Relaxed structures: Mg2ZnO3

Biaxial strain was applied to Mg2ZnO3 in the (001) plane. Positive strain is tensile. Indices refer to the conventional cell of the ordered crystal (Immm). On the cubic axes of the simpler crystal in which Mg and Zn aren't told apart, (001) is of the type {110}. The atoms and the rest of the lattice relaxed, so that the only stress is the imposed one.

Mg2ZnO3 (Immm), +1.5% biaxial strain in the (001) plane, relaxed in PBEsol (VASP):
{"group": "Immm", "cell": {"a": 3.041, "b": 4.292, "c": 8.895}, "sites": [["Mg", "4i", 0, 0, 0.1656], ["O", "2b", 0, 0.5, 0.5], ["O", "4j", 0, 0.5, 0.1703], ["Zn", "2c", 0, 0, 0.5]]}

Mg2ZnO3 (Immm), +3% biaxial strain in the (001) plane, relaxed in PBEsol (VASP):
{"group": "Immm", "cell": {"a": 3.086, "b": 4.356, "c": 8.83}, "sites": [["Mg", "4i", 0, 0, 0.1657], ["O", "2b", 0, 0.5, 0.5], ["O", "4j", 0, 0.5, 0.1699], ["Zn", "2c", 0, 0, 0.5]]}

Mg2ZnO3 (Immm), +4.5% biaxial strain in the (001) plane, relaxed in PBEsol (VASP):
{"group": "Immm", "cell": {"a": 3.131, "b": 4.419, "c": 8.773}, "sites": [["Mg", "4i", 0, 0, 0.1658], ["O", "2b", 0, 0.5, 0.5], ["O", "4j", 0, 0.5, 0.1694], ["Zn", "2c", 0, 0, 0.5]]}

Mg2ZnO3 (Immm), +4.5% biaxial strain in the (001) plane, other dimensions held, relaxed in PBEsol (VASP):
{"group": "Immm", "cell": {"a": 3.131, "b": 4.419, "c": 8.97}, "sites": [["Mg", "4i", 0, 0, 0.1656], ["O", "2b", 0, 0.5, 0.5], ["O", "4j", 0, 0.5, 0.1695], ["Zn", "2c", 0, 0, 0.5]]}
